Relaxed structures: AsP5

In AsP5, a fraction x of the P atoms was replaced by Bi. Every composition used one cell of 6 atoms with 5 of these sites, and the atoms and the lattice relaxed.

AsP5 (Cm), relaxed in rVV10 (our DFT code):
{"group": "Cm", "cell": {"a": 10.817, "b": 3.407, "c": 8.16, "beta": 121.3}, "sites": [["As", "2a", 0.0069, 0, 0.9925], ["P", "2a", 0.0804, 0.5, 0.2278], ["P", "2a", 0.212, 0, 0.6482], ["P", "2a", 0.2452, 0.5, 0.8553], ["P", "2a", 0.4013, 0, 0.293], ["P", "2a", 0.4659, 0.5, 0.5068]]}

AsP5 (Cm), relaxed in vdW-DF3-opt2 (Quantum ESPRESSO):
{"group": "Cm", "cell": {"a": 10.547, "b": 3.391, "c": 7.873, "beta": 121.71}, "sites": [["As", "2a", 0.0141, 0, 0.9939], ["P", "2a", 0.0868, 0.5, 0.2379], ["P", "2a", 0.2099, 0, 0.6425], ["P", "2a", 0.2475, 0.5, 0.8584], ["P", "2a", 0.3945, 0, 0.2846], ["P", "2a", 0.4589, 0.5, 0.5063]]}

AsP5 (Cm), relaxed in optB88-vdW (VASP):
{"group": "Cm", "cell": {"a": 10.772, "b": 3.396, "c": 8.1, "beta": 121.69}, "sites": [["As", "2a", 0.0082, 0, 0.9931], ["P", "2a", 0.0819, 0.5, 0.2311], ["P", "2a", 0.2117, 0, 0.6472], ["P", "2a", 0.2457, 0.5, 0.8562], ["P", "2a", 0.3996, 0, 0.29], ["P", "2a", 0.4647, 0.5, 0.506]]}

AsP5 (Cm), relaxed in r2SCAN+D3(BJ)-ATM (our DFT code):
{"group": "Cm", "cell": {"a": 10.753, "b": 3.346, "c": 8.111, "beta": 121.84}, "sites": [["As", "2a", 0.4953, 0.5, 0.0059], ["P", "2a", 0.0321, 0, 0.4945], ["P", "2a", 0.0976, 0.5, 0.7066], ["P", "2a", 0.2541, 0, 0.1448], ["P", "2a", 0.2872, 0.5, 0.3509], ["P", "2a", 0.4218, 0, 0.7737]]}

AsP5 (Cm), relaxed in HSE06+D3(BJ) (our DFT code):
{"group": "Cm", "cell": {"a": 10.21, "b": 3.33, "c": 7.63, "beta": 121.11}, "sites": [["As", "2a", 0.0164, 0, 0.9927], ["P", "2a", 0.0871, 0.5, 0.2362], ["P", "2a", 0.2093, 0, 0.6413], ["P", "2a", 0.2494, 0.5, 0.8597], ["P", "2a", 0.393, 0, 0.2859], ["P", "2a", 0.4567, 0.5, 0.5079]]}

AsP5 (Cm), relaxed in LDA (CP2K) (doubtful: it relaxed to a cell whose proportions differ from the given one's by over 8%):
{"group": "Cm", "cell": {"a": 10.302, "b": 3.393, "c": 7.456, "beta": 122.87}, "sites": [["As", "2a", 0.4744, 0.5, 0.0007], ["P", "2a", 0.0522, 0, 0.499], ["P", "2a", 0.1138, 0.5, 0.7296], ["P", "2a", 0.2456, 0, 0.1359], ["P", "2a", 0.2967, 0.5, 0.3651], ["P", "2a", 0.4056, 0, 0.7462]]}

AsBi2P3 (Cm), unstable to distortion according to a learned potential, relaxed in rVV10 (our DFT code):
{"group": "Cm", "cell": {"a": 11.808, "b": 3.855, "c": 8.26, "beta": 120.52}, "sites": [["As", "2a", 0.0024, 0, 0.9598], ["Bi", "2a", 0.1141, 0.5, 0.2442], ["Bi", "2a", 0.2411, 0.5, 0.8822], ["P", "2a", 0.1805, 0, 0.6198], ["P", "2a", 0.4091, 0, 0.3096], ["P", "2a", 0.4645, 0.5, 0.5081]]}

AsBi2P3 (Cm), unstable to distortion according to a learned potential, relaxed in HSE06+D3(BJ) (our DFT code):
{"group": "Cm", "cell": {"a": 11.198, "b": 3.719, "c": 7.865, "beta": 119.9}, "sites": [["As", "2a", 0.4941, 0.5, 0.0407], ["Bi", "2a", 0.2591, 0, 0.116], ["Bi", "2a", 0.3818, 0, 0.7508], ["P", "2a", 0.0398, 0, 0.4914], ["P", "2a", 0.0954, 0.5, 0.6934], ["P", "2a", 0.318, 0.5, 0.3842]]}

AsBi2P3 (Cm), unstable to distortion according to a learned potential, relaxed in LDA (CP2K) (doubtful: it relaxed to a cell whose proportions differ from the given one's by over 8%):
{"group": "Cm", "cell": {"a": 11.43, "b": 3.798, "c": 7.723, "beta": 120.07}, "sites": [["As", "2a", 0.0045, 0, 0.9517], ["Bi", "2a", 0.1163, 0.5, 0.2471], ["Bi", "2a", 0.2468, 0.5, 0.8896], ["P", "2a", 0.1775, 0, 0.614], ["P", "2a", 0.406, 0, 0.3088], ["P", "2a", 0.4607, 0.5, 0.5124]]}

AsBi3P2 (Cm), unstable to distortion according to a learned potential, relaxed in rVV10 (our DFT code):
{"group": "Cm", "cell": {"a": 11.894, "b": 4.112, "c": 8.255, "beta": 118.82}, "sites": [["As", "2a", 0.0172, 0, 0.9734], ["Bi", "2a", 0.0997, 0.5, 0.2405], ["Bi", "2a", 0.2563, 0.5, 0.8808], ["Bi", "2a", 0.4483, 0.5, 0.5234], ["P", "2a", 0.2052, 0, 0.633], ["P", "2a", 0.385, 0, 0.2724]]}

AsBi3P2 (Cm), unstable to distortion according to a learned potential, relaxed in vdW-DF3-opt2 (Quantum ESPRESSO):
{"group": "Cm", "cell": {"a": 11.659, "b": 4.066, "c": 8.062, "beta": 119.13}, "sites": [["As", "2a", 0.0203, 0, 0.9755], ["Bi", "2a", 0.1011, 0.5, 0.2469], ["Bi", "2a", 0.2568, 0.5, 0.8825], ["Bi", "2a", 0.4474, 0.5, 0.5236], ["P", "2a", 0.2069, 0, 0.6294], ["P", "2a", 0.3794, 0, 0.2657]]}

AsBi3P2 (Cm), unstable to distortion according to a learned potential, relaxed in optB88-vdW (VASP):
{"group": "Cm", "cell": {"a": 11.822, "b": 4.089, "c": 8.192, "beta": 119.08}, "sites": [["As", "2a", 0.0178, 0, 0.9742], ["Bi", "2a", 0.1004, 0.5, 0.2432], ["Bi", "2a", 0.2565, 0.5, 0.882], ["Bi", "2a", 0.4482, 0.5, 0.5235], ["P", "2a", 0.2059, 0, 0.6315], ["P", "2a", 0.3829, 0, 0.2691]]}

AsBi3P2 (Cm), unstable to distortion according to a learned potential, relaxed in r2SCAN+D3(BJ)-ATM (our DFT code):
{"group": "Cm", "cell": {"a": 11.739, "b": 4.007, "c": 8.256, "beta": 118.86}, "sites": [["As", "2a", 0.0145, 0, 0.9747], ["Bi", "2a", 0.0984, 0.5, 0.2366], ["Bi", "2a", 0.2553, 0.5, 0.8796], ["Bi", "2a", 0.4496, 0.5, 0.5219], ["P", "2a", 0.2059, 0, 0.6354], ["P", "2a", 0.3881, 0, 0.2753]]}

AsBi3P2 (Cm), unstable to distortion according to a learned potential, relaxed in HSE06+D3(BJ) (our DFT code):
{"group": "Cm", "cell": {"a": 11.272, "b": 3.966, "c": 7.89, "beta": 118.44}, "sites": [["As", "2a", 0.478, 0.5, 0.0242], ["Bi", "2a", 0.0546, 0, 0.4758], ["Bi", "2a", 0.244, 0, 0.1176], ["Bi", "2a", 0.3981, 0, 0.7542], ["P", "2a", 0.1218, 0.5, 0.7335], ["P", "2a", 0.2917, 0.5, 0.3712]]}

AsBi3P2 (Cm), unstable to distortion according to a learned potential, relaxed in LDA (CP2K):
{"group": "Cm", "cell": {"a": 11.55, "b": 4.019, "c": 7.94, "beta": 119.66}, "sites": [["As", "2a", 0.0223, 0, 0.9771], ["Bi", "2a", 0.1011, 0.5, 0.2483], ["Bi", "2a", 0.2595, 0.5, 0.8836], ["Bi", "2a", 0.4454, 0.5, 0.5229], ["P", "2a", 0.2048, 0, 0.628], ["P", "2a", 0.3786, 0, 0.2637]]}

AsBi4P (Cm), relaxed in rVV10 (our DFT code):
{"group": "Cm", "cell": {"a": 12.036, "b": 4.29, "c": 8.304, "beta": 115.37}, "sites": [["As", "2a", 0.0058, 0, 0.9662], ["Bi", "2a", 0.089, 0.5, 0.2179], ["Bi", "2a", 0.2284, 0, 0.6354], ["Bi", "2a", 0.2592, 0.5, 0.9172], ["Bi", "2a", 0.4435, 0.5, 0.5118], ["P", "2a", 0.386, 0, 0.2753]]}

AsBi4P (Cm), relaxed in HSE06+D3(BJ) (our DFT code):
{"group": "Cm", "cell": {"a": 11.398, "b": 4.135, "c": 7.995, "beta": 116.09}, "sites": [["As", "2a", 0.0097, 0, 0.9691], ["Bi", "2a", 0.0916, 0.5, 0.2243], ["Bi", "2a", 0.2343, 0, 0.6356], ["Bi", "2a", 0.2562, 0.5, 0.9181], ["Bi", "2a", 0.4418, 0.5, 0.5096], ["P", "2a", 0.3781, 0, 0.2669]]}

AsBi4P (Cm), relaxed in LDA (CP2K):
{"group": "Cm", "cell": {"a": 11.663, "b": 4.174, "c": 8.039, "beta": 116.16}, "sites": [["As", "2a", 0.4927, 0.5, 0.0337], ["Bi", "2a", 0.0583, 0, 0.4889], ["Bi", "2a", 0.2401, 0, 0.0799], ["Bi", "2a", 0.2713, 0.5, 0.3636], ["Bi", "2a", 0.4087, 0, 0.779], ["P", "2a", 0.1172, 0.5, 0.7314]]}

AsBi5 (Cm), relaxed in rVV10 (our DFT code):
{"group": "Cm", "cell": {"a": 12.616, "b": 4.494, "c": 8.418, "beta": 116.78}, "sites": [["As", "2a", 0.0143, 0, 0.9716], ["Bi", "2a", 0.0848, 0.5, 0.2149], ["Bi", "2a", 0.2218, 0, 0.6128], ["Bi", "2a", 0.2721, 0.5, 0.8937], ["Bi", "2a", 0.3569, 0, 0.2712], ["Bi", "2a", 0.4619, 0.5, 0.5594]]}

AsBi5 (Cm), relaxed in HSE06+D3(BJ) (our DFT code):
{"group": "Cm", "cell": {"a": 11.919, "b": 4.296, "c": 8.126, "beta": 116.71}, "sites": [["As", "2a", 0.0154, 0, 0.9728], ["Bi", "2a", 0.0887, 0.5, 0.2193], ["Bi", "2a", 0.2278, 0, 0.6139], ["Bi", "2a", 0.2662, 0.5, 0.8948], ["Bi", "2a", 0.353, 0, 0.2644], ["Bi", "2a", 0.4606, 0.5, 0.5584]]}

AsBi5 (Cm), relaxed in LDA (CP2K):
{"group": "Cm", "cell": {"a": 12.237, "b": 4.357, "c": 8.17, "beta": 117.22}, "sites": [["As", "2a", 0.4836, 0.5, 0.0274], ["Bi", "2a", 0.0392, 0, 0.4412], ["Bi", "2a", 0.145, 0.5, 0.7319], ["Bi", "2a", 0.2266, 0, 0.1056], ["Bi", "2a", 0.2791, 0.5, 0.3883], ["Bi", "2a", 0.4147, 0, 0.7822]]}
